Computed properties of Rb2Ca2H4ClF (I4/mmm)

This crystal was derived from RbMgH2F (P4/mmm) by replacing 50% of the F by Cl in an ordered pattern, then replacing Mg by Ca.

We optimised the atoms and lattice with plane-wave r2SCAN in our DFT code, keeping the symmetry. We then ran the hybrid HSE06 (VASP) on the result. For comparison we relaxed it with PBEsol (VASP) and the machine-learned potential PET-MAD-S 1.6.

Computing times, on virtual CPUs of a shared AMD EPYC server
Method | k-points | One run
r2SCAN (our DFT code) | 7×7×7 | 56 s on 1 CPU
r2SCAN (VASP) | 7×7×7 | not given
PBEsol (VASP) | 7×7×7 | not given
r2SCAN+SOC (our DFT code) | 7×7×7 | 82 s on 4 CPUs
HSE06 (VASP) | 6×6×6 | not given
HSE06+BSE (VASP) | 6×6×6 | not given
PET-MAD-S 1.6 | n/a | under 1 s on 1 CPU
One run is the wall time to compute the 10-atom cell from scratch, at fixed geometry with those k-points, plus any analysis of its bands, orbitals and charges, which differs between methods. HSE06 (VASP) takes its exact exchange from every second k-point along each axis. The time of a method with +BSE in its name includes its semilocal bands and screening, but not the run whose gap it borrows.

Tetragonal, I4/mmm (No. 139), with a = 6.407 Å, c = 9.888 Å
H 8f (1/4, 1/4, 1/4)
Cl 2a (0, 0, 0)
F 2b (0, 0, 1/2)
Ca 4e (0, 0, 0.273)
Rb 4c (0, 1/2, 0)

Ca has 1 Cl at 2.70, 1 F at 2.25 and 4 H at 2.28 Å.

Property | Method and value
Band gap (eV) | r2SCAN gives 3.47, HSE06 gives 4.15, PBEsol gives 2.75
Formation energy (eV/atom) | r2SCAN gives −1.362, PBEsol gives −1.218, PET-MAD-S 1.6 gives −1.353
Volume per atom (Å³) | r2SCAN gives 20.29, PBEsol gives 19.80, PET-MAD-S 1.6 gives 20.45
Bulk modulus (GPa) | PET-MAD-S 1.6 gives 28
Harmonic-mean electron mass (m_e) | r2SCAN gives 0.536, PBEsol gives 0.510
Harmonic-mean hole mass (m_e) | r2SCAN gives 0.89, PBEsol gives 0.77
Shear modulus (GPa) | PET-MAD-S 1.6 gives 22
Debye temperature from elasticity (K) | PET-MAD-S 1.6 gives 354

In r2SCAN the gap is direct; the valence edge is mainly H s. Excitons were added by the Bethe-Salpeter equation (HSE06+BSE, in VASP), on r2SCAN bands moved rigidly to the gap of HSE06. In tests, such excitons' binding energies lay 10 to 90% above those of published calculations. The ions are held still. In a polar crystal their screening weakens the real binding, at times severalfold if it is well under 1 eV. The equation's k-mesh and limited bands can put its refractive index 5% off, or 10% near the absorption edge. HSE06's gap is often 1 to 3 eV too narrow in a wide-gap crystal, and about 1 eV in a thin film, which puts the excitons too low by as much, and an index up to 15% too high. In HSE06+BSE, the lowest direct exciton's binding energy is 0.93 eV, the lowest bright exciton's energy is 3.31 eV and the mean refractive index at 589 nm is 1.87. The binding energy counts from the smallest direct gap, and that exciton is dark or weak.

At 0 K, rVV10 in our DFT code finds it unstable, with imaginary vibration at the zone centre (down to 117i cm⁻¹).